Relaxed structures: Ga2Al2NP3

The Al and Ga atoms of Ga2Al2NP3 were arranged in different patterns on the sites that they share. All patterns used one cell of 16 atoms with 8 of these sites, and the atoms and the lattice relaxed.

Ga2Al2NP3 (P1), relaxed in PBE (VASP):
16
Lattice="5.8155 -2.6248 -0.0232 3.4707 2.6248 4.684 -2.3458 -5.2519 4.7093" pbc="T T T"
N 4.643 -1.918 2.331
Al 3.115 -0.842 2.824
P 1.162 -1.972 3.489
Ga 5.207 -3.118 3.911
P 3.47 -4.601 4.686
P 3.471 0.65 4.685
Ga 7.549 -0.492 5.435
Ga 1.733 -3.118 5.459
P -0.037 -4.597 5.905
P 5.779 -1.971 5.881
Al 3.825 -6.093 6.546
Al 3.825 -0.842 6.545
N 2.298 -1.919 7.039
Al 6.585 -3.468 7.509
P 4.632 -4.598 8.174
Ga 2.862 -3.119 8.619

Ga2Al2NP3 (Cm), relaxed in PBE (VASP):
{"group": "Cm", "cell": {"a": 10.379, "b": 7.433, "c": 7.435, "beta": 90.13}, "sites": [["Al", "2a", 0.071, 0.5, 0.9683], ["Al", "2a", 0.0735, 0, 0.4677], ["Al", "4b", 0.2933, 0.2863, 0.1819], ["Ga", "2a", 0.0647, 0.5, 0.4029], ["Ga", "2a", 0.0675, 0, 0.9018], ["Ga", "4b", 0.2984, 0.22, 0.6822], ["N", "2a", 0.1814, 0, 0.6784], ["N", "2a", 0.1846, 0.5, 0.1769], ["P", "2a", 0.1809, 0.5, 0.6832], ["P", "2a", 0.1846, 0, 0.183], ["P", "4b", 0.4325, 0.2546, 0.4301], ["P", "4b", 0.4326, 0.2482, 0.9356]]}

Ga2Al2NP3 (Pm), relaxed in PBE (VASP):
{"group": "Pm", "cell": {"a": 6.379, "b": 7.439, "c": 6.382, "beta": 108.77}, "sites": [["Al", "1a", 0.4927, 0, 0.7154], ["Al", "1b", 0.4185, 0.5, 0.6423], ["Al", "2c", 0.4266, 0.286, 0.2049], ["Ga", "1a", 0.9235, 0, 0.1525], ["Ga", "1b", 0.9796, 0.5, 0.2117], ["Ga", "2c", 0.9344, 0.2196, 0.7034], ["N", "1a", 0.8125, 0, 0.8158], ["N", "1b", 0.3241, 0.5, 0.3195], ["P", "1a", 0.3208, 0, 0.3179], ["P", "1b", 0.8146, 0.5, 0.8166], ["P", "2c", 0.3212, 0.2505, 0.8183], ["P", "2c", 0.8138, 0.2499, 0.3166]]}
